Computed properties of CsK3Se5S (P1)

This crystal was built from Rb2Se3 (Cmc21) by replacing 25% of the Rb by Cs in an ordered pattern, then replacing Rb by K, then replacing 16.7% of the Se by S in an ordered pattern.

GPAW relaxed the cell in PBEsol, with GPAW's PBE PAW data sets, plane waves to 500 eV, Gaussian smearing of 0.02 eV. That geometry also served for the hybrid HSE06 (VASP). A copy was also relaxed with the machine-learned potential PET-OMAD-S+D3(BJ).

Computing times, on virtual CPUs of a shared server
Method | k-points | One run
PBEsol (GPAW) | 4×4×3 | 5.2 min on 2 CPUs
HSE06 (VASP) | 2×2×2 | not given
PET-OMAD-S+D3(BJ) | n/a | under 1 s on 1 CPU
One run is the wall time to compute the 10-atom cell from scratch, at fixed geometry with those k-points, plus any analysis of its bands, orbitals and charges, which differs between methods.

The formation energy's elemental references include the S8 molecule.

The crystal is triclinic (P1). Its primitive cell in POSCAR format:
CsK3Se5S
1.0
-6.4358 -0.0737 -0.0433
2.1538 -6.1532 0.0086
0.1259 -0.0462 7.5807
S Se Cs K
1 5 1 3
Direct
0.0706 0.4005 0.8408
0.9195 0.5837 0.3093
0.5959 0.9245 0.8306
0.4163 0.0803 0.3065
0.2178 0.7915 0.4984
0.8015 0.2161 0.0218
0.5667 0.4255 0.6735
0.4105 0.5812 0.1643
0.0934 0.8961 0.9468
0.9078 0.1005 0.4618

Property | Method and value
Band gap (eV) | PBEsol gives 0.79, HSE06 gives 1.68
Formation energy (eV/atom) | PBEsol gives −0.810, PET-OMAD-S+D3(BJ) gives −0.870
Volume per atom (Å³) | PBEsol gives 30.14, PET-OMAD-S+D3(BJ) gives 27.98
Bulk modulus (GPa) | PET-OMAD-S+D3(BJ) gives 23

In PBEsol the gap is indirect; the valence edge is mainly Se p; the conduction edge is mainly Se p.

At 0 K, PET-OMAD-S+D3(BJ) finds no imaginary vibration in a supercell of 80 atoms.